Relaxed structures: MgCdPb2O4

In MgCdPb2O4, every Pb atom was replaced by Zn or Ge. Each began in the structure of MgCdPb2O4, and the atoms and the lattice relaxed within its symmetry.

MgCdPb2O4 (Pm), relaxed in WC (SIESTA):
{"group": "Pm", "cell": {"a": 5.146, "b": 3.57, "c": 7.857, "beta": 95.08}, "sites": [["Cd", "1b", 0.1601, 0.5, 0.9725], ["Mg", "1a", 0.6577, 0, 0.7747], ["O", "1a", 0.0339, 0, 0.8259], ["O", "1a", 0.496, 0, 0.5311], ["O", "1b", 0.3265, 0.5, 0.2354], ["O", "1b", 0.512, 0.5, 0.8206], ["Pb", "1a", 0.6053, 0, 0.265], ["Pb", "1b", 0.2085, 0.5, 0.5749]]}

MgCdZn2O4 (Pm), unstable to distortion according to a learned potential, relaxed in PBE (VASP):
{"group": "Pm", "cell": {"a": 5.25, "b": 3.226, "c": 8.135, "beta": 101.08}, "sites": [["Cd", "1b", 0.6252, 0.5, 0.9657], ["Mg", "1a", 0.046, 0, 0.752], ["O", "1a", 0.1931, 0, 0.5321], ["O", "1a", 0.6726, 0, 0.7496], ["O", "1b", 0.221, 0.5, 0.8435], ["O", "1b", 0.8503, 0.5, 0.2085], ["Zn", "1a", 0.9761, 0, 0.3186], ["Zn", "1b", 0.4155, 0.5, 0.6299]]}

MgCdGe2O4 (Pm), relaxed in PBE (VASP):
{"group": "Pm", "cell": {"a": 5.751, "b": 3.305, "c": 7.774, "beta": 101.57}, "sites": [["Cd", "1b", 0.1664, 0.5, 0.9806], ["Ge", "1a", 0.6395, 0, 0.3064], ["Ge", "1b", 0.2633, 0.5, 0.5386], ["Mg", "1a", 0.622, 0, 0.7817], ["O", "1a", 0.4771, 0, 0.5094], ["O", "1a", 0.9405, 0, 0.8953], ["O", "1b", 0.428, 0.5, 0.7755], ["O", "1b", 0.4631, 0.5, 0.2125]]}
